RbDyCoO3 (C2/m)

The starting structure is that of KPrPdO3 (C2/m), with Pr replaced by Dy, Pd replaced by Co, and K replaced by Rb.

Method
VASP relaxed the atoms and the lattice in PBE+U, with PBE PAW potentials (O, Co, Rb_sv, Dy_3), a 520 eV cutoff, Gaussian smearing of 0.05 eV, U = 3.32 eV on Co d and 6×6×3 k-points along the computed cell's own vectors. r2SCAN was run once at that geometry, with no U, from the same starting spins. The spins are collinear and spin–orbit coupling is left out, so no moment has an orbital part. An atom's moment is the part within a sphere round it, so the atoms' moments needn't add up to the cell's. In a test, such moments on V to Ni lay typically 0.2 to 0.4 μB from measured ordered moments. In a test, a search of spin orders like the one below ended with antiparallel spins for three in four known antiferromagnets, and with parallel ones for seven in eight ferromagnets.

Computing times, on virtual CPUs of a shared Intel Xeon server
Method | k-points | Work | Runs | Total CPU time
PBE+U (VASP) | 6×6×3 | 1 cell of 12 atoms, relaxed | 8 | 7.5 h
r2SCAN (VASP) | 6×6×3 | 1 cell of 12 atoms, fixed geometry | 1 | 6 h
A total includes any relaxation, mostly from another method's geometry, and further runs for band edges, spin states, other properties or references, whose cells and meshes can differ.

The 4f electrons of Dy are frozen in the core, as in Dy³⁺, so no computed moment includes theirs. By Hund's rules the free ion has 10 μB, from spin and orbit together, and a crystal's field can lower that. The PBE+U formation energy is against the pure elements, each relaxed by the same method but with no U on Co. It includes the fitted corrections of Wang et al. (2021) that the Materials Project uses: −0.687 eV for each O and −1.638 eV for each Co. In a test on known compounds, such values lay typically 0.05 eV per atom from measured enthalpies, and over 0.18 in one case of ten. It doesn't show whether the crystal is stable against other compounds.

Results
Property | Method and value
Net spin moment of the 12-atom cell, without the 4f electrons of Dy | PBE+U gives 6.00 μB, r2SCAN gives 2.67 μB
Formation energy | PBE+U gives −2.383 eV/atom
Volume | PBE+U gives 15.68 Å³ per atom

In PBE+U the state given has parallel spins, and a gap at the computed k-points. Its spins started with sizes of 4 μB on Co. The crystal was first relaxed from a start with parallel spins, and two other patterns of signs were then tried at that geometry. The first state is the one given. The nearest other had antiparallel spins that cancel, and lay within 1 meV per atom of Co of it, above or below. So small a difference leaves the true order open. The relaxation kept the symmetry of the atoms and their starting spins. Any distortions of under 0.02 Å were then averaged out. r2SCAN reached another spin state than PBE+U did.

Structure
The crystal is monoclinic (C2/m). Its 12-atom cell in POSCAR format:
RbDyCoO3
1.0
6.4032 -1.9556 0.0076
6.4032 1.9556 0.0076
-1.8747 0 7.5096
O Co Rb Dy
6 2 2 2
Direct
0.1683 0.1683 0.8795
0.1457 0.1457 0.2469
0.5098 0.5098 0.8187
0.8543 0.8543 0.7531
0.8317 0.8317 0.1205
0.4902 0.4902 0.1813
0.9915 0.9915 0.2046
0.0085 0.0085 0.7954
0.643 0.643 0.5631
0.357 0.357 0.4369
0.352 0.352 0.931
0.648 0.648 0.069

Spin moments in μB, without the 4f electrons of Dy, in the same order of atoms:
PBE+U: 0.10 0.13 0.11 0.13 0.10 0.11 2.63 2.63 0.00 0.00 0.02 0.02
r2SCAN: 0.02 0.02 −0.03 0.02 0.02 −0.03 1.34 1.34 0.00 0.00 0.00 0.00